Relaxed structures: YNiZnSi2

In YNiZnSi2, every Zn atom was replaced by Li, Cd, In or Hg. Each began in the structure of YNiZnSi2, and the atoms and the lattice relaxed within its symmetry.

YNiZnSi2 (I-4m2), relaxed in optB86b-vdW (VASP):
{"group": "I-4m2", "cell": {"a": 3.939, "c": 10.098}, "sites": [["Ni", "2c", 0, 0.5, 0.25], ["Si", "4e", 0, 0, 0.3837], ["Y", "2a", 0, 0, 0], ["Zn", "2d", 0, 0.5, 0.75]]}

YNiZnSi2 (I-4m2), relaxed in LAK (VASP):
{"group": "I-4m2", "cell": {"a": 3.974, "c": 10.168}, "sites": [["Ni", "2c", 0, 0.5, 0.25], ["Si", "4e", 0, 0, 0.3846], ["Y", "2a", 0, 0, 0], ["Zn", "2d", 0, 0.5, 0.75]]}

YNiZnSi2 (I-4m2), relaxed in mBEEF (VASP):
{"group": "I-4m2", "cell": {"a": 3.946, "c": 9.986}, "sites": [["Ni", "2c", 0, 0.5, 0.25], ["Si", "4e", 0, 0, 0.3831], ["Y", "2a", 0, 0, 0], ["Zn", "2d", 0, 0.5, 0.75]]}

YNiZnSi2 (I-4m2), relaxed in HSE06 (our DFT code):
{"group": "I-4m2", "cell": {"a": 3.942, "c": 10.109}, "sites": [["Ni", "2c", 0, 0.5, 0.25], ["Si", "4e", 0, 0, 0.3839], ["Y", "2a", 0, 0, 0], ["Zn", "2d", 0, 0.5, 0.75]]}

YNiLiSi2 (I-4m2), relaxed in PBEsol (our DFT code):
{"group": "I-4m2", "cell": {"a": 3.935, "c": 9.79}, "sites": [["Li", "2d", 0, 0.5, 0.75], ["Ni", "2c", 0, 0.5, 0.25], ["Si", "4e", 0, 0, 0.379], ["Y", "2a", 0, 0, 0]]}

YNiLiSi2 (I-4m2), relaxed in optB86b-vdW (VASP):
{"group": "I-4m2", "cell": {"a": 3.957, "c": 9.909}, "sites": [["Li", "2d", 0, 0.5, 0.75], ["Ni", "2c", 0, 0.5, 0.25], ["Si", "4e", 0, 0, 0.3803], ["Y", "2a", 0, 0, 0]]}

YNiLiSi2 (I-4m2), relaxed in LAK (VASP):
{"group": "I-4m2", "cell": {"a": 3.985, "c": 9.983}, "sites": [["Li", "2d", 0, 0.5, 0.75], ["Ni", "2c", 0, 0.5, 0.25], ["Si", "4e", 0, 0, 0.3815], ["Y", "2a", 0, 0, 0]]}

YNiLiSi2 (I-4m2), relaxed in mBEEF (VASP):
{"group": "I-4m2", "cell": {"a": 3.961, "c": 9.829}, "sites": [["Li", "2d", 0, 0.5, 0.75], ["Ni", "2c", 0, 0.5, 0.25], ["Si", "4e", 0, 0, 0.3801], ["Y", "2a", 0, 0, 0]]}

YNiLiSi2 (I-4m2), relaxed in HSE06 (our DFT code):
{"group": "I-4m2", "cell": {"a": 3.963, "c": 9.833}, "sites": [["Li", "2d", 0, 0.5, 0.75], ["Ni", "2c", 0, 0.5, 0.25], ["Si", "4e", 0, 0, 0.3799], ["Y", "2a", 0, 0, 0]]}

YNiCdSi2 (I-4m2), relaxed in PBEsol (our DFT code):
{"group": "I-4m2", "cell": {"a": 3.999, "c": 10.499}, "sites": [["Cd", "2d", 0, 0.5, 0.75], ["Ni", "2c", 0, 0.5, 0.25], ["Si", "4e", 0, 0, 0.3901], ["Y", "2a", 0, 0, 0]]}

YNiCdSi2 (I-4m2), relaxed in optB86b-vdW (VASP):
{"group": "I-4m2", "cell": {"a": 4.031, "c": 10.578}, "sites": [["Cd", "2d", 0, 0.5, 0.75], ["Ni", "2c", 0, 0.5, 0.25], ["Si", "4e", 0, 0, 0.3908], ["Y", "2a", 0, 0, 0]]}

YNiCdSi2 (I-4m2), relaxed in LAK (VASP):
{"group": "I-4m2", "cell": {"a": 4.077, "c": 10.716}, "sites": [["Cd", "2d", 0, 0.5, 0.75], ["Ni", "2c", 0, 0.5, 0.25], ["Si", "4e", 0, 0, 0.3925], ["Y", "2a", 0, 0, 0]]}

YNiCdSi2 (I-4m2), relaxed in mBEEF (VASP):
{"group": "I-4m2", "cell": {"a": 4.044, "c": 10.456}, "sites": [["Cd", "2d", 0, 0.5, 0.75], ["Ni", "2c", 0, 0.5, 0.25], ["Si", "4e", 0, 0, 0.3901], ["Y", "2a", 0, 0, 0]]}

YNiCdSi2 (I-4m2), relaxed in HSE06 (our DFT code):
{"group": "I-4m2", "cell": {"a": 4.036, "c": 10.553}, "sites": [["Cd", "2d", 0, 0.5, 0.75], ["Ni", "2c", 0, 0.5, 0.25], ["Si", "4e", 0, 0, 0.3907], ["Y", "2a", 0, 0, 0]]}

YNiInSi2 (I-4m2), relaxed in PBEsol (our DFT code):
{"group": "I-4m2", "cell": {"a": 3.96, "c": 10.952}, "sites": [["In", "2d", 0, 0.5, 0.75], ["Ni", "2c", 0, 0.5, 0.25], ["Si", "4e", 0, 0, 0.3948], ["Y", "2a", 0, 0, 0]]}

YNiInSi2 (I-4m2), relaxed in optB86b-vdW (VASP):
{"group": "I-4m2", "cell": {"a": 3.987, "c": 11.046}, "sites": [["In", "2d", 0, 0.5, 0.75], ["Ni", "2c", 0, 0.5, 0.25], ["Si", "4e", 0, 0, 0.3953], ["Y", "2a", 0, 0, 0]]}

YNiInSi2 (I-4m2), relaxed in LAK (VASP):
{"group": "I-4m2", "cell": {"a": 4.049, "c": 11.016}, "sites": [["In", "2d", 0, 0.5, 0.75], ["Ni", "2c", 0, 0.5, 0.25], ["Si", "4e", 0, 0, 0.3955], ["Y", "2a", 0, 0, 0]]}

YNiInSi2 (I-4m2), relaxed in mBEEF (VASP):
{"group": "I-4m2", "cell": {"a": 4.007, "c": 10.843}, "sites": [["In", "2d", 0, 0.5, 0.75], ["Ni", "2c", 0, 0.5, 0.25], ["Si", "4e", 0, 0, 0.3944], ["Y", "2a", 0, 0, 0]]}

YNiInSi2 (I-4m2), relaxed in HSE06 (our DFT code):
{"group": "I-4m2", "cell": {"a": 4.021, "c": 10.829}, "sites": [["In", "2d", 0, 0.5, 0.75], ["Ni", "2c", 0, 0.5, 0.25], ["Si", "4e", 0, 0, 0.3939], ["Y", "2a", 0, 0, 0]]}

YNiHgSi2 (I-4m2), relaxed in PBEsol (our DFT code):
{"group": "I-4m2", "cell": {"a": 4.035, "c": 10.379}, "sites": [["Hg", "2d", 0, 0.5, 0.75], ["Ni", "2c", 0, 0.5, 0.25], ["Si", "4e", 0, 0, 0.3892], ["Y", "2a", 0, 0, 0]]}

YNiHgSi2 (I-4m2), relaxed in optB86b-vdW (VASP):
{"group": "I-4m2", "cell": {"a": 4.072, "c": 10.451}, "sites": [["Hg", "2d", 0, 0.5, 0.75], ["Ni", "2c", 0, 0.5, 0.25], ["Si", "4e", 0, 0, 0.3899], ["Y", "2a", 0, 0, 0]]}

YNiHgSi2 (I-4m2), relaxed in LAK (VASP):
{"group": "I-4m2", "cell": {"a": 4.114, "c": 10.528}, "sites": [["Hg", "2d", 0, 0.5, 0.75], ["Ni", "2c", 0, 0.5, 0.25], ["Si", "4e", 0, 0, 0.3909], ["Y", "2a", 0, 0, 0]]}

YNiHgSi2 (I-4m2), relaxed in mBEEF (VASP):
{"group": "I-4m2", "cell": {"a": 4.08, "c": 10.256}, "sites": [["Hg", "2d", 0, 0.5, 0.75], ["Ni", "2c", 0, 0.5, 0.25], ["Si", "4e", 0, 0, 0.3883], ["Y", "2a", 0, 0, 0]]}

YNiHgSi2 (I-4m2), relaxed in HSE06 (our DFT code):
{"group": "I-4m2", "cell": {"a": 4.073, "c": 10.388}, "sites": [["Hg", "2d", 0, 0.5, 0.75], ["Ni", "2c", 0, 0.5, 0.25], ["Si", "4e", 0, 0, 0.3891], ["Y", "2a", 0, 0, 0]]}

YNiCdSi2 (I-4m2), held on the lattice of YNiZnSi2, relaxed in r2SCAN (our DFT code):
{"group": "I-4m2", "cell": {"a": 3.944, "c": 10.062}, "sites": [["Cd", "2d", 0, 0.5, 0.75], ["Ni", "2c", 0, 0.5, 0.25], ["Si", "4e", 0, 0, 0.3892], ["Y", "2a", 0, 0, 0]]}

YNiCdSi2 (I-4m2), held on the lattice of YNiZnSi2, relaxed in PBEsol (our DFT code):
{"group": "I-4m2", "cell": {"a": 3.908, "c": 10.041}, "sites": [["Cd", "2d", 0, 0.5, 0.75], ["Ni", "2c", 0, 0.5, 0.25], ["Si", "4e", 0, 0, 0.3892], ["Y", "2a", 0, 0, 0]]}

YNiCdSi2 (I-4m2), held on the lattice of YNiZnSi2, relaxed in optB86b-vdW (VASP):
{"group": "I-4m2", "cell": {"a": 3.939, "c": 10.098}, "sites": [["Cd", "2d", 0, 0.5, 0.75], ["Ni", "2c", 0, 0.5, 0.25], ["Si", "4e", 0, 0, 0.3897], ["Y", "2a", 0, 0, 0]]}

YNiCdSi2 (I-4m2), held on the lattice of YNiZnSi2, relaxed in LAK (VASP):
{"group": "I-4m2", "cell": {"a": 3.974, "c": 10.168}, "sites": [["Cd", "2d", 0, 0.5, 0.75], ["Ni", "2c", 0, 0.5, 0.25], ["Si", "4e", 0, 0, 0.3909], ["Y", "2a", 0, 0, 0]]}

YNiCdSi2 (I-4m2), held on the lattice of YNiZnSi2, relaxed in mBEEF (VASP):
{"group": "I-4m2", "cell": {"a": 3.947, "c": 9.986}, "sites": [["Cd", "2d", 0, 0.5, 0.75], ["Ni", "2c", 0, 0.5, 0.25], ["Si", "4e", 0, 0, 0.3889], ["Y", "2a", 0, 0, 0]]}

YNiCdSi2 (I-4m2), held on the lattice of YNiZnSi2, relaxed in HSE06 (our DFT code):
{"group": "I-4m2", "cell": {"a": 3.942, "c": 10.108}, "sites": [["Cd", "2d", 0, 0.5, 0.75], ["Ni", "2c", 0, 0.5, 0.25], ["Si", "4e", 0, 0, 0.3896], ["Y", "2a", 0, 0, 0]]}
